Relaxed structures: SnHfSi2O8

In SnHfSi2O8, a fraction x of the Sn atoms was replaced by Zr. Every composition used one cell of 24 atoms with 2 of these sites, and the atoms and the lattice relaxed.

ZrHfSi2O8 (Cmmm), relaxed in PBE (GPAW):
{"group": "Cmmm", "cell": {"a": 6.41, "b": 6.6, "c": 5.965}, "sites": [["Hf", "2a", 0, 0, 0], ["O", "4i", 0, 0.3215, 0], ["O", "4j", 0, 0.322, 0.5], ["O", "8o", 0.221, 0, 0.2499], ["Si", "4l", 0, 0.5, 0.2499], ["Zr", "2d", 0, 0, 0.5]]}
